Crystal record: Sm2NiZnO6 (C2/m)

Sm2NiZnO6 was built from La2NiZnO6 (C2/m) by replacing La by Sm.

PBEsol: plane-wave DFT (our DFT code), gave the structure
PET-OMat-S: machine-learned potential, relaxed for itself
r2SCAN: meta-GGA DFT (VASP), at the PBEsol geometry

Computing times, on virtual CPUs of a shared AMD EPYC server
Method | k-points | One run
PBEsol (our DFT code) | 8×8×7 | 2.4 min on 2 CPUs
r2SCAN (VASP) | 8×8×7 | not given
HSE06 (our DFT code) | 8×8×7 | 23 min on 16 CPUs
PET-OMat-S | n/a | under 1 s on 1 CPU
One run is the wall time to compute the 10-atom cell from scratch, at fixed geometry with those k-points, plus any analysis of its bands, orbitals and charges, which differs between methods.

A machine-learned potential finds that this structure, once disturbed, distorts and gains at least 25 meV per atom. PBEsol often misses the gap of magnetic compounds like this one. PBEsol: Without U the 4f levels lie too near the Fermi level. r2SCAN: Without U the 4f levels lie too near the Fermi level. The density of states is a broadened average over interpolated bands, and can be 20% or more from the value at the Fermi level itself. Bulk Sm2NiZnO6 was computed with parallel spins. At its relaxed geometry under PBEsol, the lower of two antiparallel starts ends about 40 meV per magnetic atom higher, and no other order was tried.

{"space_group": "C2/m (No. 12)", "abc_angstrom": [9.215, 5.277, 5.432], "angles": [90, 124.77, 90], "sites": [["O", "4i", 0.2616, 0, 0.1736], ["O", "8j", 0.0511, 0.2561, 0.3131], ["Ni", "2d", 0, 0.5, 0.5], ["Zn", "2a", 0, 0, 0], ["Sm", "4i", 0.2476, 0, 0.7371]]}

At 0 K, PBEsol finds almost no stiffness against one strain.

Method | Formation energy (eV/atom) | Spin moment per atom (μB) | Volume per atom (Å³) | Density of states at E_F (states/eV per atom)
PBEsol | −2.125 | 1.00 | 10.85 | 1.32
PET-OMat-S | n/a | n/a | 11.38 | n/a
r2SCAN | n/a | 1.00 | n/a | 0.93

It has no band gap in PBEsol, and the states at the Fermi level are mainly Sm f.